Relaxed structures: HfSnS4

In HfSnS4, one Sn atom in 6 was replaced by Ti, Sb or Bi. All runs used one cell of 36 atoms, in which the atoms and the lattice relaxed.

Ti substituting for Sn in HfSnS4 (C2/m), 1 in 6, relaxed in r2SCAN+D3(BJ):
{"group": "C2/m", "cell": {"a": 16.015, "b": 10.88, "c": 12.113, "beta": 128.86}, "sites": [["Hf", "4i", 0.2494, 0.5, 0.745], ["Hf", "8j", 0.2439, 0.3346, 0.2498], ["S", "4i", 0.0618, 0, 0.1849], ["S", "4i", 0.064, 0.5, 0.6844], ["S", "4i", 0.179, 0.5, 0.0643], ["S", "4i", 0.1882, 0, 0.565], ["S", "8j", 0.0583, 0.3401, 0.1791], ["S", "8j", 0.067, 0.166, 0.6868], ["S", "8j", 0.1884, 0.1671, 0.0692], ["S", "8j", 0.189, 0.3324, 0.5649], ["Sn", "2c", 0, 0, 0.5], ["Sn", "4g", 0, 0.1669, 0], ["Sn", "4h", 0, 0.3313, 0.5], ["Ti", "2b", 0, 0.5, 0]]}

Ti substituting for Sn in HfSnS4 (C2/m), 1 in 6, relaxed in rVV10:
{"group": "C2/m", "cell": {"a": 16.114, "b": 11.042, "c": 12.031, "beta": 128.11}, "sites": [["Hf", "4i", 0.2491, 0.5, 0.7437], ["Hf", "8j", 0.2426, 0.3347, 0.2491], ["S", "4i", 0.0628, 0, 0.1893], ["S", "4i", 0.0652, 0.5, 0.6883], ["S", "4i", 0.1783, 0.5, 0.0617], ["S", "4i", 0.1895, 0, 0.5645], ["S", "8j", 0.0586, 0.3416, 0.1819], ["S", "8j", 0.0686, 0.1659, 0.6914], ["S", "8j", 0.1896, 0.1668, 0.0681], ["S", "8j", 0.1906, 0.332, 0.5639], ["Sn", "2c", 0, 0, 0.5], ["Sn", "4g", 0, 0.1668, 0], ["Sn", "4h", 0, 0.3307, 0.5], ["Ti", "2b", 0, 0.5, 0]]}

Ti substituting for Sn in HfSnS4 (C2/m), 1 in 6, relaxed in r2SCAN+D3(BJ)-ATM:
{"group": "C2/m", "cell": {"a": 16.091, "b": 10.89, "c": 12.203, "beta": 129.1}, "sites": [["Hf", "4i", 0.2495, 0.5, 0.7447], ["Hf", "8j", 0.2438, 0.3346, 0.25], ["S", "4i", 0.0618, 0, 0.1841], ["S", "4i", 0.0643, 0.5, 0.6836], ["S", "4i", 0.1789, 0.5, 0.0654], ["S", "4i", 0.1881, 0, 0.5655], ["S", "8j", 0.0584, 0.3401, 0.1783], ["S", "8j", 0.0673, 0.166, 0.686], ["S", "8j", 0.1883, 0.1671, 0.0702], ["S", "8j", 0.1888, 0.3323, 0.5654], ["Sn", "2c", 0, 0, 0.5], ["Sn", "4g", 0, 0.1669, 0], ["Sn", "4h", 0, 0.3313, 0.5], ["Ti", "2b", 0, 0.5, 0]]}

Sb substituting for Sn in HfSnS4 (C2/m), 1 in 6, relaxed in r2SCAN+D3(BJ):
{"group": "C2/m", "cell": {"a": 16.147, "b": 10.897, "c": 12.091, "beta": 128.51}, "sites": [["Hf", "4i", 0.2498, 0.5, 0.7498], ["Hf", "8j", 0.2485, 0.3324, 0.2462], ["S", "4i", 0.0641, 0.5, 0.6863], ["S", "4i", 0.0655, 0, 0.1868], ["S", "4i", 0.1857, 0, 0.5672], ["S", "4i", 0.1868, 0.5, 0.0645], ["S", "8j", 0.0656, 0.1671, 0.6881], ["S", "8j", 0.0656, 0.3337, 0.1869], ["S", "8j", 0.1871, 0.1661, 0.0649], ["S", "8j", 0.1876, 0.3327, 0.5675], ["Sb", "2c", 0, 0, 0.5], ["Sn", "2b", 0, 0.5, 0], ["Sn", "4g", 0, 0.1664, 0], ["Sn", "4h", 0, 0.3341, 0.5]]}

Sb substituting for Sn in HfSnS4 (C2/m), 1 in 6, relaxed in rVV10:
{"group": "C2/m", "cell": {"a": 16.299, "b": 11.068, "c": 11.981, "beta": 127.8}, "sites": [["Hf", "4i", 0.2499, 0, 0.2489], ["Hf", "8j", 0.2487, 0.1676, 0.746], ["S", "4i", 0.0663, 0, 0.1915], ["S", "4i", 0.0671, 0.5, 0.6919], ["S", "4i", 0.1866, 0.5, 0.0657], ["S", "4i", 0.1876, 0, 0.5627], ["S", "8j", 0.0676, 0.3323, 0.1938], ["S", "8j", 0.0677, 0.1661, 0.6921], ["S", "8j", 0.1877, 0.3342, 0.5633], ["S", "8j", 0.1884, 0.1675, 0.0657], ["Sb", "2b", 0, 0.5, 0], ["Sn", "2c", 0, 0, 0.5], ["Sn", "4g", 0, 0.1658, 0], ["Sn", "4h", 0, 0.3334, 0.5]]}

Sb substituting for Sn in HfSnS4 (C2/m), 1 in 6, relaxed in r2SCAN+D3(BJ)-ATM:
{"group": "C2/m", "cell": {"a": 16.219, "b": 10.907, "c": 12.179, "beta": 128.75}, "sites": [["Hf", "4i", 0.2498, 0.5, 0.75], ["Hf", "8j", 0.2486, 0.3324, 0.246], ["S", "4i", 0.0642, 0.5, 0.6855], ["S", "4i", 0.0657, 0, 0.186], ["S", "4i", 0.1856, 0, 0.5682], ["S", "4i", 0.1867, 0.5, 0.0651], ["S", "8j", 0.0657, 0.1672, 0.6873], ["S", "8j", 0.0659, 0.3337, 0.1861], ["S", "8j", 0.1869, 0.1661, 0.0655], ["S", "8j", 0.1875, 0.3327, 0.5685], ["Sb", "2c", 0, 0, 0.5], ["Sn", "2b", 0, 0.5, 0], ["Sn", "4g", 0, 0.1664, 0], ["Sn", "4h", 0, 0.3341, 0.5]]}

Bi substituting for Sn in HfSnS4 (C2/m), 1 in 6, relaxed in r2SCAN+D3(BJ):
{"group": "C2/m", "cell": {"a": 16.129, "b": 10.988, "c": 11.914, "beta": 127.83}, "sites": [["Bi", "2c", 0, 0, 0.5], ["Hf", "4i", 0.249, 0, 0.2524], ["Hf", "8j", 0.2499, 0.3335, 0.2468], ["S", "4i", 0.0648, 0, 0.1888], ["S", "4i", 0.0657, 0.5, 0.6868], ["S", "4i", 0.1871, 0.5, 0.0626], ["S", "4i", 0.1985, 0, 0.5756], ["S", "8j", 0.065, 0.3329, 0.1857], ["S", "8j", 0.0713, 0.1792, 0.6985], ["S", "8j", 0.1844, 0.1643, 0.0637], ["S", "8j", 0.1879, 0.3324, 0.566], ["Sn", "2b", 0, 0.5, 0], ["Sn", "4g", 0, 0.1656, 0], ["Sn", "4h", 0, 0.3347, 0.5]]}

Bi substituting for Sn in HfSnS4 (C2/m), 1 in 6, relaxed in rVV10:
{"group": "C2/m", "cell": {"a": 16.293, "b": 11.156, "c": 11.807, "beta": 127.01}, "sites": [["Bi", "2b", 0, 0.5, 0], ["Hf", "4i", 0.2478, 0.5, 0.7532], ["Hf", "8j", 0.2488, 0.3341, 0.2534], ["S", "4i", 0.0663, 0.5, 0.6942], ["S", "4i", 0.0683, 0, 0.1915], ["S", "4i", 0.1882, 0, 0.5602], ["S", "4i", 0.1996, 0.5, 0.0749], ["S", "8j", 0.0677, 0.1669, 0.6908], ["S", "8j", 0.0737, 0.3196, 0.2046], ["S", "8j", 0.1843, 0.3361, 0.5619], ["S", "8j", 0.1892, 0.1681, 0.0649], ["Sn", "2c", 0, 0, 0.5], ["Sn", "4g", 0, 0.1653, 0], ["Sn", "4h", 0, 0.3341, 0.5]]}

Bi substituting for Sn in HfSnS4 (C2/m), 1 in 6, relaxed in r2SCAN+D3(BJ)-ATM:
{"group": "C2/m", "cell": {"a": 16.188, "b": 10.996, "c": 12.004, "beta": 128.05}, "sites": [["Bi", "2c", 0, 0, 0.5], ["Hf", "4i", 0.249, 0, 0.2525], ["Hf", "8j", 0.2497, 0.3334, 0.2468], ["S", "4i", 0.0647, 0, 0.1878], ["S", "4i", 0.0657, 0.5, 0.6858], ["S", "4i", 0.1872, 0.5, 0.0636], ["S", "4i", 0.1984, 0, 0.5763], ["S", "8j", 0.0649, 0.3329, 0.1848], ["S", "8j", 0.0713, 0.1791, 0.6974], ["S", "8j", 0.1845, 0.1643, 0.0647], ["S", "8j", 0.1879, 0.3324, 0.5668], ["Sn", "2b", 0, 0.5, 0], ["Sn", "4g", 0, 0.1656, 0], ["Sn", "4h", 0, 0.3348, 0.5]]}
